Relaxed structures: Zn2SnGeN4

In Zn2SnGeN4, one Zn atom in 8 (site 1 of 2) was replaced by Al or In. All runs used one cell of 32 atoms, in which the atoms and the lattice relaxed.

Al substituting for Zn (site 1 of 2) in Zn2SnGeN4 (I-4), 1 in 8, relaxed in r2SCAN (VASP):
{"group": "I-4", "cell": {"a": 6.586, "c": 18.337}, "sites": [["Al", "2a", 0, 0, 0], ["Ge", "8g", 0.2464, 0.7494, 0.8752], ["N", "8g", 0.0156, 0.7492, 0.8158], ["N", "8g", 0.0167, 0.2473, 0.5664], ["N", "8g", 0.0176, 0.7432, 0.3185], ["N", "8g", 0.0191, 0.2333, 0.0616], ["Sn", "4e", 0, 0, 0.2522], ["Sn", "4f", 0, 0.5, 0.5007], ["Zn", "2b", 0, 0, 0.5], ["Zn", "2c", 0, 0.5, 0.25], ["Zn", "2d", 0, 0.5, 0.75], ["Zn", "8g", 0.2491, 0.2505, 0.875]]}

Al substituting for Zn (site 1 of 2) in Zn2SnGeN4 (I-4), 1 in 8, relaxed in PBEsol (VASP):
{"group": "I-4", "cell": {"a": 6.567, "c": 18.337}, "sites": [["Al", "2a", 0, 0, 0], ["Ge", "8g", 0.2468, 0.7492, 0.875], ["N", "8g", 0.0147, 0.7482, 0.8159], ["N", "8g", 0.0157, 0.2462, 0.5665], ["N", "8g", 0.0165, 0.7425, 0.3184], ["N", "8g", 0.0183, 0.2337, 0.0621], ["Sn", "4e", 0, 0, 0.252], ["Sn", "4f", 0, 0.5, 0.5008], ["Zn", "2b", 0, 0, 0.5], ["Zn", "2c", 0, 0.5, 0.25], ["Zn", "2d", 0, 0.5, 0.75], ["Zn", "8g", 0.2493, 0.2503, 0.875]]}

In substituting for Zn (site 1 of 2) in Zn2SnGeN4 (I-4), 1 in 8, relaxed in r2SCAN (VASP):
{"group": "I-4", "cell": {"a": 6.65, "c": 18.461}, "sites": [["Ge", "8g", 0.2454, 0.247, 0.627], ["In", "2a", 0, 0, 0], ["N", "8g", 0.0167, 0.7498, 0.3149], ["N", "8g", 0.0174, 0.2575, 0.0697], ["N", "8g", 0.0175, 0.7465, 0.8169], ["N", "8g", 0.0179, 0.2463, 0.5664], ["Sn", "4e", 0, 0, 0.2482], ["Sn", "4f", 0, 0.5, 0.5011], ["Zn", "2b", 0, 0, 0.5], ["Zn", "2c", 0, 0.5, 0.25], ["Zn", "2d", 0, 0.5, 0.75], ["Zn", "8g", 0.2449, 0.7528, 0.6269]]}

In substituting for Zn (site 1 of 2) in Zn2SnGeN4 (I-4), 1 in 8, relaxed in PBEsol (VASP):
{"group": "I-4", "cell": {"a": 6.628, "c": 18.456}, "sites": [["Ge", "8g", 0.2452, 0.2469, 0.627], ["In", "2a", 0, 0, 0], ["N", "8g", 0.0156, 0.7487, 0.3149], ["N", "8g", 0.0163, 0.2571, 0.0699], ["N", "8g", 0.0166, 0.7455, 0.8169], ["N", "8g", 0.0168, 0.2453, 0.5665], ["Sn", "4e", 0, 0, 0.2482], ["Sn", "4f", 0, 0.5, 0.5012], ["Zn", "2b", 0, 0, 0.5], ["Zn", "2c", 0, 0.5, 0.25], ["Zn", "2d", 0, 0.5, 0.75], ["Zn", "8g", 0.2451, 0.7526, 0.627]]}
